Relaxed structures: Mg3As2

In Mg3As2, every Mg atom was replaced by Ca, Sr or Ba. Each began in the structure of Mg3As2, and the atoms and the lattice relaxed within its symmetry.

Mg3As2 (P-3m1), relaxed in LDA (VASP):
{"group": "P-3m1", "cell": {"a": 4.22, "c": 6.624}, "sites": [["As", "2d", "1/3", "2/3", 0.771], ["Mg", "1a", 0, 0, 0], ["Mg", "2d", "1/3", "2/3", 0.3584]]}

Mg3As2 (P-3m1), relaxed in BEEF-vdW (VASP):
{"group": "P-3m1", "cell": {"a": 4.303, "c": 6.793}, "sites": [["As", "2d", "1/3", "2/3", 0.7688], ["Mg", "1a", 0, 0, 0], ["Mg", "2d", "1/3", "2/3", 0.3594]]}

Mg3As2 (P-3m1), relaxed in HSE06 (VASP):
{"group": "P-3m1", "cell": {"a": 4.257, "c": 6.717}, "sites": [["As", "2d", "1/3", "2/3", 0.7683], ["Mg", "1a", 0, 0, 0], ["Mg", "2d", "1/3", "2/3", 0.358]]}

Mg3As2 (P-3m1), relaxed in WC (SIESTA):
{"group": "P-3m1", "cell": {"a": 4.294, "c": 6.718}, "sites": [["As", "2d", "1/3", "2/3", 0.7715], ["Mg", "1a", 0, 0, 0], ["Mg", "2d", "1/3", "2/3", 0.3582]]}

Ca3As2 (P-3m1), relaxed in LDA (VASP):
{"group": "P-3m1", "cell": {"a": 4.841, "c": 6.34}, "sites": [["As", "2d", "1/3", "2/3", 0.7838], ["Ca", "1a", 0, 0, 0], ["Ca", "2d", "1/3", "2/3", 0.3171]]}

Ca3As2 (P-3m1), relaxed in BEEF-vdW (VASP) (doubtful: it relaxed to a cell whose proportions differ from the given one's by over 8%):
{"group": "P-3m1", "cell": {"a": 4.814, "c": 7.314}, "sites": [["As", "2d", "1/3", "2/3", 0.7703], ["Ca", "1a", 0, 0, 0], ["Ca", "2d", "1/3", "2/3", 0.3425]]}

Ca3As2 (P-3m1), relaxed in HSE06 (VASP) (doubtful: it relaxed to a cell whose proportions differ from the given one's by over 8%):
{"group": "P-3m1", "cell": {"a": 4.793, "c": 7.195}, "sites": [["As", "2d", "1/3", "2/3", 0.7716], ["Ca", "1a", 0, 0, 0], ["Ca", "2d", "1/3", "2/3", 0.3406]]}

Ca3As2 (P-3m1), relaxed in WC (SIESTA):
{"group": "P-3m1", "cell": {"a": 4.783, "c": 6.977}, "sites": [["As", "2d", "1/3", "2/3", 0.776], ["Ca", "1a", 0, 0, 0], ["Ca", "2d", "1/3", "2/3", 0.3373]]}

Sr3As2 (P-3m1), relaxed in LDA (VASP):
{"group": "P-3m1", "cell": {"a": 5.173, "c": 6.59}, "sites": [["As", "2d", "1/3", "2/3", 0.7865], ["Sr", "1a", 0, 0, 0], ["Sr", "2d", "1/3", "2/3", 0.3111]]}

Sr3As2 (P-3m1), relaxed in HSE06 (VASP) (doubtful: it relaxed to a cell whose proportions differ from the given one's by over 8%):
{"group": "P-3m1", "cell": {"a": 5.108, "c": 7.476}, "sites": [["As", "2d", "1/3", "2/3", 0.7736], ["Sr", "1a", 0, 0, 0], ["Sr", "2d", "1/3", "2/3", 0.3352]]}

Sr3As2 (P-3m1), relaxed in WC (SIESTA) (doubtful: it relaxed to a cell whose proportions differ from the given one's by over 8%):
{"group": "P-3m1", "cell": {"a": 5.103, "c": 7.212}, "sites": [["As", "2d", "1/3", "2/3", 0.779], ["Sr", "1a", 0, 0, 0], ["Sr", "2d", "1/3", "2/3", 0.3308]]}

Ba3As2 (P-3m1), relaxed in PBEsol (Quantum ESPRESSO):
{"group": "P-3m1", "cell": {"a": 5.537, "c": 6.881}, "sites": [["As", "2d", "1/3", "2/3", 0.7874], ["Ba", "1a", 0, 0, 0], ["Ba", "2d", "1/3", "2/3", 0.3005]]}

Ba3As2 (P-3m1), relaxed in LDA (VASP):
{"group": "P-3m1", "cell": {"a": 5.481, "c": 6.761}, "sites": [["As", "2d", "1/3", "2/3", 0.7872], ["Ba", "1a", 0, 0, 0], ["Ba", "2d", "1/3", "2/3", 0.2972]]}

Ba3As2 (P-3m1), relaxed in BEEF-vdW (VASP):
{"group": "P-3m1", "cell": {"a": 5.602, "c": 7.201}, "sites": [["As", "2d", "1/3", "2/3", 0.7835], ["Ba", "1a", 0, 0, 0], ["Ba", "2d", "1/3", "2/3", 0.3084]]}

Ba3As2 (P-3m1), relaxed in HSE06 (VASP):
{"group": "P-3m1", "cell": {"a": 5.561, "c": 7.094}, "sites": [["As", "2d", "1/3", "2/3", 0.784], ["Ba", "1a", 0, 0, 0], ["Ba", "2d", "1/3", "2/3", 0.3057]]}

Ba3As2 (P-3m1), relaxed in WC (SIESTA):
{"group": "P-3m1", "cell": {"a": 5.537, "c": 6.933}, "sites": [["As", "2d", "1/3", "2/3", 0.786], ["Ba", "1a", 0, 0, 0], ["Ba", "2d", "1/3", "2/3", 0.3022]]}
